Relaxed structures: CoNi2Cu3Al6

In CoNi2Cu3Al6, every Cu atom was replaced by Rh, Ag or Pt. Each began in the structure of CoNi2Cu3Al6, and the atoms and the lattice relaxed within its symmetry.

CoNi2Cu3Al6 (Pm), spin-polarized, relaxed in r2SCAN:
{"group": "Pm", "cell": {"a": 6.492, "b": 2.901, "c": 8.198, "beta": 108.21}, "sites": [["Al", "1b", 0.0008, 0.5, 0.7518], ["Al", "1b", 0.0082, 0.5, 0.2497], ["Al", "1b", 0.3219, 0.5, 0.5742], ["Al", "1b", 0.3239, 0.5, 0.0873], ["Al", "1b", 0.6654, 0.5, 0.4161], ["Al", "1b", 0.6801, 0.5, 0.9207], ["Co", "1a", 0.0018, 0, 0.9989], ["Cu", "1a", 0.3372, 0, 0.8351], ["Cu", "1a", 0.6636, 0, 0.667], ["Cu", "1a", 0.668, 0, 0.1663], ["Ni", "1a", 0.3341, 0, 0.3334], ["Ni", "1a", 0.995, 0, 0.4995]]}

CoNi2Cu3Al6 (Pm), spin-polarized, relaxed in HSE06:
{"group": "Pm", "cell": {"a": 6.487, "b": 2.958, "c": 8.206, "beta": 108.51}, "sites": [["Al", "1b", 0.0116, 0.5, 0.2525], ["Al", "1b", 0.3196, 0.5, 0.572], ["Al", "1b", 0.3247, 0.5, 0.0899], ["Al", "1b", 0.6669, 0.5, 0.4164], ["Al", "1b", 0.6785, 0.5, 0.92], ["Al", "1b", 0.9989, 0.5, 0.749], ["Co", "1a", 0.001, 0, 0.9982], ["Cu", "1a", 0.3355, 0, 0.8353], ["Cu", "1a", 0.661, 0, 0.6667], ["Cu", "1a", 0.6706, 0, 0.1663], ["Ni", "1a", 0.3374, 0, 0.3338], ["Ni", "1a", 0.9942, 0, 0.4998]]}

CoNi2Rh3Al6 (Pm), spin-polarized, relaxed in PBEsol:
{"group": "Pm", "cell": {"a": 6.601, "b": 2.916, "c": 8.268, "beta": 110.49}, "sites": [["Al", "1b", 0.0126, 0.5, 0.2512], ["Al", "1b", 0.3189, 0.5, 0.5722], ["Al", "1b", 0.3272, 0.5, 0.0856], ["Al", "1b", 0.6664, 0.5, 0.4166], ["Al", "1b", 0.6788, 0.5, 0.9203], ["Al", "1b", 0.9964, 0.5, 0.7539], ["Co", "1a", 0.0057, 0, 0.0035], ["Ni", "1a", 0.3383, 0, 0.3296], ["Ni", "1a", 0.993, 0, 0.5022], ["Rh", "1a", 0.3293, 0, 0.8306], ["Rh", "1a", 0.659, 0, 0.6646], ["Rh", "1a", 0.6744, 0, 0.1695]]}

CoNi2Rh3Al6 (Pm), spin-polarized, relaxed in HSE06:
{"group": "Pm", "cell": {"a": 6.603, "b": 2.927, "c": 8.287, "beta": 109.74}, "sites": [["Al", "1b", 0.0095, 0.5, 0.2517], ["Al", "1b", 0.3232, 0.5, 0.5744], ["Al", "1b", 0.3285, 0.5, 0.0857], ["Al", "1b", 0.6654, 0.5, 0.4164], ["Al", "1b", 0.6753, 0.5, 0.9191], ["Al", "1b", 0.9982, 0.5, 0.7528], ["Co", "1a", 0.0045, 0, 0.0036], ["Ni", "1a", 0.3364, 0, 0.3326], ["Ni", "1a", 0.9953, 0, 0.5007], ["Rh", "1a", 0.3311, 0, 0.8296], ["Rh", "1a", 0.662, 0, 0.663], ["Rh", "1a", 0.6705, 0, 0.1705]]}

CoNi2Ag3Al6 (Pm), spin-polarized, relaxed in HSE06:
{"group": "Pm", "cell": {"a": 6.809, "b": 2.993, "c": 8.671, "beta": 107.92}, "sites": [["Ag", "1a", 0.3447, 0, 0.8422], ["Ag", "1a", 0.646, 0, 0.6644], ["Ag", "1a", 0.6753, 0, 0.1667], ["Al", "1b", 0.0231, 0.5, 0.2546], ["Al", "1b", 0.2898, 0.5, 0.5541], ["Al", "1b", 0.3184, 0.5, 0.1042], ["Al", "1b", 0.6605, 0.5, 0.4152], ["Al", "1b", 0.7137, 0.5, 0.9279], ["Al", "1b", 0.9997, 0.5, 0.7426], ["Co", "1a", 0.0154, 0, 0.9997], ["Ni", "1a", 0.3321, 0, 0.3351], ["Ni", "1a", 0.9813, 0, 0.4932]]}

CoNi2Pt3Al6 (Pm), relaxed in PBEsol:
{"group": "Pm", "cell": {"a": 6.415, "b": 3.142, "c": 8.147, "beta": 108.21}, "sites": [["Al", "1b", 0.0151, 0.5, 0.2521], ["Al", "1b", 0.3128, 0.5, 0.5677], ["Al", "1b", 0.3204, 0.5, 0.0896], ["Al", "1b", 0.6674, 0.5, 0.4163], ["Al", "1b", 0.6871, 0.5, 0.9226], ["Al", "1b", 0.9981, 0.5, 0.7515], ["Co", "1a", 0.0041, 0, 0.0001], ["Ni", "1a", 0.3393, 0, 0.3319], ["Ni", "1a", 0.9923, 0, 0.5011], ["Pt", "1a", 0.3304, 0, 0.8341], ["Pt", "1a", 0.6587, 0, 0.665], ["Pt", "1a", 0.6743, 0, 0.168]]}

CoNi2Pt3Al6 (Pm), relaxed in HSE06:
{"group": "Pm", "cell": {"a": 6.397, "b": 3.209, "c": 8.071, "beta": 109.3}, "sites": [["Al", "1b", 0.0154, 0.5, 0.2514], ["Al", "1b", 0.3134, 0.5, 0.5691], ["Al", "1b", 0.3221, 0.5, 0.0894], ["Al", "1b", 0.6681, 0.5, 0.416], ["Al", "1b", 0.6856, 0.5, 0.9221], ["Al", "1b", 0.9964, 0.5, 0.7516], ["Co", "1a", 0.0045, 0, 0.0001], ["Ni", "1a", 0.3419, 0, 0.3291], ["Ni", "1a", 0.9907, 0, 0.5038], ["Pt", "1a", 0.3268, 0, 0.8338], ["Pt", "1a", 0.6567, 0, 0.6659], ["Pt", "1a", 0.6784, 0, 0.1677]]}

CoNi2Pt3Al6 (Pm), held on the lattice of CoNi2Cu3Al6, spin-polarized, relaxed in r2SCAN:
{"group": "Pm", "cell": {"a": 6.493, "b": 2.901, "c": 8.199, "beta": 108.21}, "sites": [["Al", "1b", 0.0179, 0.5, 0.2539], ["Al", "1b", 0.3063, 0.5, 0.5652], ["Al", "1b", 0.3197, 0.5, 0.0919], ["Al", "1b", 0.6669, 0.5, 0.4162], ["Al", "1b", 0.6905, 0.5, 0.923], ["Al", "1b", 0.9994, 0.5, 0.7495], ["Co", "1a", 0.0044, 0, 0.0004], ["Ni", "1a", 0.342, 0, 0.3342], ["Ni", "1a", 0.9882, 0, 0.4985], ["Pt", "1a", 0.3365, 0, 0.8355], ["Pt", "1a", 0.6567, 0, 0.6634], ["Pt", "1a", 0.6715, 0, 0.1682]]}

CoNi2Pt3Al6 (Pm), held on the lattice of CoNi2Cu3Al6, spin-polarized, relaxed in PBEsol:
{"group": "Pm", "cell": {"a": 6.496, "b": 2.892, "c": 8.196, "beta": 108.46}, "sites": [["Al", "1b", 0.0183, 0.5, 0.2528], ["Al", "1b", 0.3059, 0.5, 0.5652], ["Al", "1b", 0.3184, 0.5, 0.0921], ["Al", "1b", 0.6662, 0.5, 0.4164], ["Al", "1b", 0.6928, 0.5, 0.9235], ["Al", "1b", 0.9993, 0.5, 0.7499], ["Co", "1a", 0.005, 0, 0.9995], ["Ni", "1a", 0.3413, 0, 0.3345], ["Ni", "1a", 0.9875, 0, 0.4975], ["Pt", "1a", 0.3373, 0, 0.8364], ["Pt", "1a", 0.6563, 0, 0.6641], ["Pt", "1a", 0.6716, 0, 0.168]]}

CoNi2Pt3Al6 (Pm), held on the lattice of CoNi2Cu3Al6, spin-polarized, relaxed in HSE06 (doubtful):
{"group": "Pm", "cell": {"a": 6.489, "b": 2.958, "c": 8.207, "beta": 108.52}, "sites": [["Al", "1b", 0.0166, 0.5, 0.2551], ["Al", "1b", 0.3102, 0.5, 0.5666], ["Al", "1b", 0.3212, 0.5, 0.0917], ["Al", "1b", 0.6699, 0.5, 0.4171], ["Al", "1b", 0.6845, 0.5, 0.9212], ["Al", "1b", 0.9983, 0.5, 0.748], ["Co", "1a", 0.0028, 0, 0.001], ["Ni", "1a", 0.3436, 0, 0.3348], ["Ni", "1a", 0.9923, 0, 0.4994], ["Pt", "1a", 0.3334, 0, 0.8343], ["Pt", "1a", 0.6571, 0, 0.6631], ["Pt", "1a", 0.6699, 0, 0.1677]]}
